Relaxed structures: Ca4P2O

Films of Ca4P2O with (100) faces were cut to different thicknesses. Each has the bulk's composition, and bare surfaces. Indices refer to the conventional cell of the ordered crystal (I4/mmm). The in-plane lattice was held at the bulk's, and all atoms relaxed.

Ca4P2O (I4/mmm), relaxed in PBEsol (VASP):
{"group": "I4/mmm", "cell": {"a": 4.458, "c": 14.916}, "sites": [["Ca", "4c", 0, 0.5, 0], ["Ca", "4e", 0, 0, 0.1733], ["O", "2a", 0, 0, 0], ["P", "4e", 0, 0, 0.364]]}

The (100) surface of Ca4P2O (I4/mmm), 4.5 Å film, relaxed in PBEsol (VASP):
14
Lattice="14.9162 0 0 0 4.4584 0 0 0 15.2292" pbc="T T F"
Ca 0 0 6.394
Ca 7.458 0 6.432
O 7.458 2.229 6.446
Ca 4.872 2.229 6.813
Ca 10.044 2.229 6.813
P 2.013 2.229 6.858
P 12.903 2.229 6.858
Ca 2.586 0 8.416
P 5.445 0 8.371
P 9.471 0 8.371
Ca 12.33 0 8.416
O 0 0 8.783
Ca 0 2.229 8.797
Ca 7.458 2.229 8.835

The (100) surface of Ca4P2O (I4/mmm), 6.7 Å film, relaxed in PBEsol (VASP):
21
Lattice="14.9162 0 0 0 4.4584 0 0 0 17.4584" pbc="T T F"
Ca 0 0 6.275
Ca 7.458 0 6.389
O 7.458 2.229 6.456
P 2.007 2.229 6.665
P 12.909 2.229 6.665
Ca 4.661 2.229 6.859
Ca 10.256 2.229 6.859
O 0 0 8.729
Ca 2.345 0 8.729
P 5.456 0 8.729
P 9.46 0 8.729
Ca 12.571 0 8.729
Ca 0 2.229 8.729
Ca 7.458 2.229 8.729
Ca 4.661 2.229 10.6
Ca 10.256 2.229 10.6
P 2.007 2.229 10.794
P 12.909 2.229 10.794
O 7.458 2.229 11.003
Ca 7.458 0 11.07
Ca 0 0 11.183

The (100) surface of Ca4P2O (I4/mmm), 8.9 Å film, relaxed in PBEsol (VASP):
28
Lattice="14.9162 0 0 0 4.4584 0 0 0 19.6876" pbc="T T F"
Ca 7.458 0 6.322
O 7.458 2.229 6.27
Ca 0 0 6.408
Ca 4.706 2.229 6.822
Ca 10.21 2.229 6.822
P 2.009 2.229 6.873
P 12.907 2.229 6.873
P 5.455 0 8.459
P 9.462 0 8.459
Ca 7.458 2.229 8.593
Ca 2.487 0 8.695
Ca 12.429 0 8.695
O 0 0 8.848
Ca 0 2.229 8.805
O 7.458 2.229 10.84
Ca 7.458 0 10.883
Ca 4.971 2.229 10.992
Ca 9.945 2.229 10.992
Ca 0 0 11.095
P 2.003 2.229 11.229
P 12.913 2.229 11.229
P 5.449 0 12.815
P 9.467 0 12.815
Ca 2.752 0 12.866
Ca 12.164 0 12.866
Ca 7.458 2.229 13.28
O 0 0 13.417
Ca 0 2.229 13.365

The (100) surface of Ca4P2O (I4/mmm), 11.1 Å film, relaxed in PBEsol (VASP):
35
Lattice="14.9162 0 0 0 4.4584 0 0 0 21.9168" pbc="T T F"
Ca 0 0 6.266
O 7.458 2.229 6.42
Ca 7.458 0 6.471
P 2.034 2.229 6.718
P 12.882 2.229 6.718
Ca 4.67 2.229 6.94
Ca 10.246 2.229 6.94
O 0 0 8.674
Ca 2.409 0 8.679
P 5.459 0 8.683
P 9.458 0 8.683
Ca 12.507 0 8.679
Ca 0 2.229 8.668
Ca 7.458 2.229 8.708
Ca 0 0 10.958
Ca 7.458 0 10.958
P 2.021 2.229 10.958
Ca 4.766 2.229 10.958
O 7.458 2.229 10.958
Ca 10.15 2.229 10.958
P 12.895 2.229 10.958
O 0 0 13.243
Ca 2.409 0 13.238
P 5.459 0 13.234
P 9.458 0 13.234
Ca 12.507 0 13.238
Ca 0 2.229 13.248
Ca 7.458 2.229 13.209
Ca 4.67 2.229 14.976
Ca 10.246 2.229 14.976
P 2.034 2.229 15.199
P 12.882 2.229 15.199
Ca 7.458 0 15.445
O 7.458 2.229 15.497
Ca 0 0 15.651
